Relaxed structures: CdHgZnS3

The amount of Ag in CdHgZnS3 was varied, by putting it in place of one Cd atom (site 2 of 2) in cells of 36 and 24 atoms. In each cell the atoms and the lattice relaxed.

CdHgZnS3 (P3m1), relaxed in r2SCAN (VASP):
{"group": "P3m1", "cell": {"a": 4.039, "c": 20.065}, "sites": [["Cd", "1a", 0, 0, 0.0096], ["Cd", "1b", "1/3", "2/3", 0.8353], ["Hg", "1c", "2/3", "1/3", 0.3353], ["Hg", "1c", "2/3", "1/3", 0.6617], ["S", "1a", 0, 0, 0.1362], ["S", "1a", 0, 0, 0.6112], ["S", "1b", "1/3", "2/3", 0.2849], ["S", "1b", "1/3", "2/3", 0.9614], ["S", "1c", "2/3", "1/3", 0.462], ["S", "1c", "2/3", "1/3", 0.7878], ["Zn", "1a", 0, 0, 0.4951], ["Zn", "1b", "1/3", "2/3", 0.1694]]}

Ag substituting for Cd (site 2 of 2) in CdHgZnS3 (P3m1), 16.7% Ag, spin-polarized, relaxed in r2SCAN (VASP):
{"group": "P31m", "cell": {"a": 6.956, "c": 20.12}, "sites": [["Ag", "1a", 0, 0, 0.9886], ["Cd", "2b", "1/3", "2/3", 0.9912], ["Cd", "3c", 0, 0.666, 0.1624], ["Hg", "3c", 0, 0.3315, 0.665], ["Hg", "3c", 0, 0.3334, 0.3369], ["S", "1a", 0, 0, 0.3893], ["S", "1a", 0, 0, 0.8632], ["S", "2b", "1/3", "2/3", 0.3894], ["S", "2b", "1/3", "2/3", 0.8644], ["S", "3c", 0, 0.3329, 0.2123], ["S", "3c", 0, 0.3332, 0.5385], ["S", "3c", 0, 0.6651, 0.7155], ["S", "3c", 0, 0.6714, 0.0381], ["Zn", "1a", 0, 0, 0.5049], ["Zn", "2b", "1/3", "2/3", 0.5051], ["Zn", "3c", 0, 0.6702, 0.8324]]}

Ag substituting for Cd (site 2 of 2) in CdHgZnS3 (P3m1), 16.7% Ag, spin-polarized, relaxed in PBE (GPAW):
{"group": "P31m", "cell": {"a": 7.036, "c": 20.236}, "sites": [["Ag", "1a", 0, 0, 0.9911], ["Cd", "2b", "1/3", "2/3", 0.9922], ["Cd", "3c", 0, 0.6658, 0.1624], ["Hg", "3c", 0, 0.3322, 0.6656], ["Hg", "3c", 0, 0.3333, 0.3364], ["S", "1a", 0, 0, 0.3881], ["S", "1a", 0, 0, 0.8649], ["S", "2b", "1/3", "2/3", 0.3882], ["S", "2b", "1/3", "2/3", 0.8653], ["S", "3c", 0, 0.3327, 0.2108], ["S", "3c", 0, 0.3332, 0.5382], ["S", "3c", 0, 0.6657, 0.7158], ["S", "3c", 0, 0.6699, 0.0379], ["Zn", "1a", 0, 0, 0.5044], ["Zn", "2b", "1/3", "2/3", 0.5044], ["Zn", "3c", 0, 0.6708, 0.8332]]}

Ag substituting for Cd (site 2 of 2) in CdHgZnS3 (P3m1), 25% Ag, spin-polarized, relaxed in r2SCAN (VASP):
24
Lattice="4.0296 0 0 -2.0148 3.4898 0 0 0 39.8899" pbc="T T T"
Ag 0 0 0.073
S 0 0 2.641
Zn 0 2.327 3.229
S 0 2.327 5.583
Hg 2.015 1.163 6.584
S 2.015 1.163 9.133
Zn 0 0 9.796
S 0 0 12.125
Hg 2.015 1.163 13.144
S 2.015 1.163 15.672
Cd 0 2.327 16.631
S 0 2.327 19.157
Cd 0 0 20.132
S 0 0 22.667
Zn 0 2.327 23.34
S 0 2.327 25.658
Hg 2.015 1.163 26.688
S 2.015 1.163 29.227
Zn 0 0 29.907
S 0 0 32.229
Hg 2.015 1.163 33.263
S 2.015 1.163 35.781
Cd 0 2.327 36.764
S 0 2.327 39.281

Ag substituting for Cd (site 2 of 2) in CdHgZnS3 (P3m1), 25% Ag, spin-polarized, relaxed in PBE (GPAW):
24
Lattice="4.0721 0 0 -2.0361 3.5266 0 0 0 40.1811" pbc="T T T"
Ag 0 0 0.053
S 0 0 2.639
Zn 0 2.351 3.242
S 0 2.351 5.619
Hg 2.036 1.176 6.627
S 2.036 1.176 9.207
Zn 0 0 9.885
S 0 0 12.24
Hg 2.036 1.176 13.261
S 2.036 1.176 15.822
Cd 0 2.351 16.766
S 0 2.351 19.31
Cd 0 0 20.267
S 0 0 22.819
Zn 0 2.351 23.503
S 0 2.351 25.845
Hg 2.036 1.176 26.868
S 2.036 1.176 29.438
Zn 0 0 30.121
S 0 0 32.471
Hg 2.036 1.176 33.502
S 2.036 1.176 36.054
Cd 0 2.351 37.018
S 0 2.351 39.551
